SnSiSSe3 (P21/m)

SnSiSSe3 was modelled from SnGeSSe3 (P21/m; itself made from SnSe2 by substitution) by replacing Ge by Si.

We optimised the atoms and lattice with plane-wave HSE06+D3 in VASP, keeping the symmetry. We then ran r2SCAN (VASP) on the result. For comparison we relaxed it with r2SCAN+D3(BJ) (VASP) and the machine-learned potential PET-OMAD-S+D3(BJ).

Computing times, on virtual CPUs of a shared Intel Xeon server
Method | k-points | One run
HSE06+D3 (VASP) | 2×4×1 | 12 min on 2 CPUs
r2SCAN+D3(BJ) (VASP) | 5×8×2 | 4.4 min on 2 CPUs
r2SCAN (VASP) | 5×8×2 | 21 min on 1 CPU
MVS (VASP) | 5×8×2 | 9.6 min on 1 CPU
HSE12 (VASP) | 3×4×1 | 8.5 min on 4 CPUs
PET-OMAD-S+D3(BJ) | n/a | under 1 s on 1 CPU
One run is the wall time to compute the 12-atom cell from scratch, at fixed geometry with those k-points, plus any analysis of its bands, orbitals and charges, which differs between methods. Semilocal runs correct the energies, forces and stresses of HSE06+D3 (VASP) for a coarse k-mesh, and a single run's time leaves them out.

The formation energy's elemental references include the S8 molecule. HSE06+D3 (VASP): In tests on layered crystals, this functional mostly had a layer's own lattice within 1%, but put the layers 2 to 3% too far apart. The HSE06+D3 k-mesh is coarse, which can put its gap about 0.1 eV off.

data_SnSiSSe3
_symmetry_space_group_name_H-M 'P21/m'
_symmetry_Int_Tables_number 11
_cell_length_a 6.321
_cell_length_b 3.598
_cell_length_c 12.408
_cell_angle_alpha 90
_cell_angle_beta 90.7
_cell_angle_gamma 90
loop_
_atom_site_label
_atom_site_fract_x
_atom_site_fract_y
_atom_site_fract_z
S1 0.2058 0.25 0.2718
Si1 0.9927 0.25 0.1203
Se1 0.7434 0.25 0.4623
Se2 0.217 0.75 0.0447
Se3 0.2435 0.25 0.8106
Sn1 0.0101 0.25 0.6327

Si has 1 S at 2.30 and 5 Se at 2.43 to 2.50 Å; Sn has 2 S at 2.56 and 4 Se at 2.64 to 2.69 Å.

Band gap (eV): HSE06+D3 gives 1.34, r2SCAN+D3(BJ) gives 0.84, r2SCAN gives 0.91
Formation energy (eV/atom): r2SCAN+D3(BJ) gives −0.437, PET-OMAD-S+D3(BJ) gives −0.424
Volume per atom (Å³): HSE06+D3 gives 23.51, r2SCAN+D3(BJ) gives 23.24, PET-OMAD-S+D3(BJ) gives 21.02
Bulk modulus (GPa): PET-OMAD-S+D3(BJ) gives 46

In HSE06+D3 the gap is indirect. Rev-vdW-DF2 in the program VASP disagrees on the band gap, giving 0.35 eV.

At 0 K, PET-OMAD-S+D3(BJ) finds no imaginary vibration in a supercell of 48 atoms.